TiNbCo6 (P-6m2)

TiNbCo6 was modelled from TiWCo6 (P-6m2; itself made from TaCo3 by substitution) by replacing W by Nb.

Method
The geometry is from PBEsol (420 eV cutoff) under symmetry constraints. Values from the machine-learned potential SevenNet-l3i5 and r2SCAN follow a separate relaxation.

Computing times, on virtual CPUs of a shared Intel Xeon (Granite Rapids) server
Method | k-points | One run
PBEsol | 8×8×9 | 91 s on 1 CPU
r2SCAN | 8×8×9 | 45 s on 1 CPU
SevenNet-l3i5 | n/a | under 1 s on 1 CPU
One run is the wall time to compute the 8-atom cell from scratch, at fixed geometry with those k-points, plus any analysis of its bands, orbitals and charges, which differs between methods.

The properties listed below are for a state with no moment on Co. The resistivity is only the part that phonons cause in a perfect, ordered crystal, by the Boltzmann equation with harmonic phonons and no thermal expansion. In tests, half of 39 compounds measured 1.2 to 2 times PBEsol's, in part from their defects. A third measured more, carbides often several times as much, and a few somewhat less. The mean over directions is the inverse of the mean conductivity, and is near a polycrystal's value.

Structure
{"space_group": "P-6m2 (No. 187)", "abc_angstrom": [5.063, 5.063, 4.071], "angles": [90, 90, 120], "sites": [["Ti", "1f", 0.6667, 0.3333, 0.5], ["Co", "3k", 0.1576, 0.3152, 0.5], ["Co", "3j", 0.3195, 0.1598, 0], ["Nb", "1c", 0.3333, 0.6667, 0]]}

Stability
At 0 K, PBEsol finds no imaginary vibration in a supercell of 96 atoms.

Properties
Formation energy (eV/atom): PBEsol gives −0.236, SevenNet-l3i5 gives −0.231, r2SCAN gives −0.035
Volume per atom (Å³): PBEsol gives 11.30, SevenNet-l3i5 gives 11.89, r2SCAN gives 11.43
Resistivity from phonons at 300 K (mean over directions), in μΩ cm: PBEsol gives 17.6
Bulk modulus (GPa): PBEsol gives 250, SevenNet-l3i5 gives 212, r2SCAN gives 247

It has no band gap in PBEsol, and the states at the Fermi level are mainly Co d.